Orthorhombic Mn3Pd from first principles

Mn3Pd was built from Co3Pd (Imm2; itself made from Co by substitution) by replacing Co by Mn.

Method
PBEsol: plane-wave DFT (VASP), gave the structure
MACE-MPA-0: machine-learned potential, relaxed for itself

Computing times, on virtual CPUs of a shared Intel Xeon server
Method | k-points | One run
PBEsol (VASP) | 14×14×14 | 88 s on 2 CPUs
MACE-MPA-0 | n/a | under 1 s on 1 CPU
One run is the wall time to compute the 4-atom cell from scratch, at fixed geometry with those k-points, plus any analysis of its bands, orbitals and charges, which differs between methods.

The properties listed below are for a state with no moment on Mn. Bulk Mn3Pd was computed without spin, since parallel spins gain little or nothing in it. At its relaxed geometry under PBEsol, an antiparallel start keeps its moments and ends about 10 meV per magnetic atom lower, which may be the k-mesh's error, so whether it is magnetic is left open. The formation energy's elemental references include antiferromagnetic fcc Mn. The Fermi velocity is from interpolated bands, which at times puts it 10 to 20% too low. The density of states is a broadened average over interpolated bands, and can be 20% or more from the value at the Fermi level itself.

Structure
The crystal is orthorhombic (Imm2). Its primitive cell in fractional coordinates:
a, b, c = 2.54, 4.419, 4.785 Å; α, β, γ = 62.5°, 105.39°, 90°
Mn 0.2408 0.4314 0.4815
Mn 0.5 0.8314 0
Mn 0.7592 0.9129 0.5185
Pd 0 0.3243 0

Properties
Formation energy (eV/atom): PBEsol gives 0.127, MACE-MPA-0 gives 0.058
Volume per atom (Å³): PBEsol gives 11.36, MACE-MPA-0 gives 13.63
Bulk modulus (GPa): MACE-MPA-0 gives 91
Density of states at E_F (states/eV per atom): PBEsol gives 1.36
Mean Fermi velocity (10⁵ m/s): PBEsol gives 2.5

It has no band gap in PBEsol, and the states at the Fermi level are mainly Mn d.

Stability
At 0 K, MACE-MPA-0 finds no imaginary vibration in a supercell of 64 atoms. In PBEsol it is unstable against its elements.